Relaxed structures: ZrTiSi2

In ZrTiSi2, every Ti atom was replaced by Nb, Hf or Ta. Each began in the structure of ZrTiSi2, and the atoms and the lattice relaxed within its symmetry.

ZrHfSi2 (P21/m), relaxed in PBEsol:
{"group": "P2_1/m", "cell": {"a": 5.24, "b": 3.766, "c": 6.883, "beta": 90.2}, "sites": [["Hf", "2e", 0.1255, 0.25, 0.8248], ["Si", "2e", 0.1386, 0.75, 0.5436], ["Si", "2e", 0.3598, 0.75, 0.0421], ["Zr", "2e", 0.3733, 0.25, 0.3235]]}

ZrHfSi2 (P21/m), held on the lattice of ZrTiSi2, relaxed in PBEsol:
{"group": "P2_1/m", "cell": {"a": 5.138, "b": 3.695, "c": 6.734, "beta": 91.25}, "sites": [["Hf", "2e", 0.1236, 0.25, 0.8255], ["Si", "2e", 0.1388, 0.75, 0.5436], ["Si", "2e", 0.3613, 0.75, 0.042], ["Zr", "2e", 0.3722, 0.25, 0.3239]]}
